Relaxed structures: BN

Shear strain was applied to BN between [1-100] and [0001]. The strain is the decrease of the right angle between them, in hundredths of a radian. Only the atoms relaxed in the strained cells.

BN (P-6m2), +0.75% shear strain between [1-100] and [0001], relaxed in rev-vdW-DF2 (VASP):
{"group": "Cm", "cell": {"a": 4.348, "b": 2.511, "c": 6.477, "beta": 90.43}, "sites": [["B", "2a", 0, 0, 0], ["B", "2a", 0.1666, 0.5, 0.5], ["N", "2a", 0.1667, 0.5, 0], ["N", "2a", 0.3333, 0, 0.5]]}

BN (P-6m2), +1.5% shear strain between [1-100] and [0001], relaxed in rev-vdW-DF2 (VASP):
{"group": "Cm", "cell": {"a": 4.349, "b": 2.511, "c": 6.477, "beta": 90.86}, "sites": [["B", "2a", 0.0001, 0, 0], ["B", "2a", 0.1665, 0.5, 0.5], ["N", "2a", 0.1668, 0.5, 0], ["N", "2a", 0.3332, 0, 0.5]]}

BN (P-6m2), +2.25% shear strain between [1-100] and [0001], relaxed in rev-vdW-DF2 (VASP) (doubtful):
{"group": "Cm", "cell": {"a": 4.349, "b": 2.511, "c": 6.477, "beta": 91.29}, "sites": [["B", "2a", 0.0003, 0, 0], ["B", "2a", 0.1664, 0.5, 0.5], ["N", "2a", 0.1669, 0.5, 0], ["N", "2a", 0.3331, 0, 0.5]]}
